Computed properties of MnAsPO6 (P312)

MnAsPO6 was built from MnP2O6 (P-31m; itself made from MnAs2O6 by substitution) by replacing 50% of the P by As in an ordered pattern.

The geometry is from PBEsol (Quantum ESPRESSO, 40 Ry cutoff) under symmetry constraints. Single-point runs followed with LDA+U (VASP; U = 3.9 eV on Mn d). Values from the machine-learned potential MACE-MPA-0 follow a separate relaxation.

Computing times, on virtual CPUs of a shared server
Method | k-points | One run
PBEsol (Quantum ESPRESSO) | 7×7×6 | 2.2 min on 2 CPUs
LDA+U (VASP) | 7×7×6 | not given
MACE-MPA-0 | n/a | under 1 s on 1 CPU
One run is the wall time to compute the 9-atom cell from scratch, at fixed geometry with those k-points, plus any analysis of its bands, orbitals and charges, which differs between methods.

The formation energy's elemental references include antiferromagnetic fcc Mn and orthorhombic P. The spins were started parallel, and another order may lie lower.

data_MnAsPO6
_symmetry_space_group_name_H-M 'P312'
_symmetry_Int_Tables_number 149
_cell_length_a 4.695
_cell_length_b 4.695
_cell_length_c 4.652
_cell_angle_alpha 90
_cell_angle_beta 90
_cell_angle_gamma 120
loop_
_atom_site_label
_atom_site_fract_x
_atom_site_fract_y
_atom_site_fract_z
O1 0.0209 0.64 0.2873
As1 0.6667 0.3333 0.5
P1 0.3333 0.6667 0.5
Mn1 0 0 0

Property | Method and value
Band gap (eV) | PBEsol gives 1.16, LDA+U gives 2.17
Formation energy (eV/atom) | PBEsol gives −1.626
Spin moment per atom (μB) | PBEsol gives 0.56, LDA+U gives 0.56
Volume per atom (Å³) | PBEsol gives 9.87, MACE-MPA-0 gives 10.38
Bulk modulus (GPa) | MACE-MPA-0 gives 144
Harmonic-mean electron mass (m_e) | PBEsol gives 0.408

In PBEsol the valence edge is mainly Mn d and O p; the conduction edge is mainly As s, O p and O s.

At 0 K, MACE-MPA-0 finds no imaginary vibration in a supercell of 72 atoms. Its PBEsol energy of mixing from MnP2O6 and MnAs2O6 in the P-31m structure is +16 meV/atom.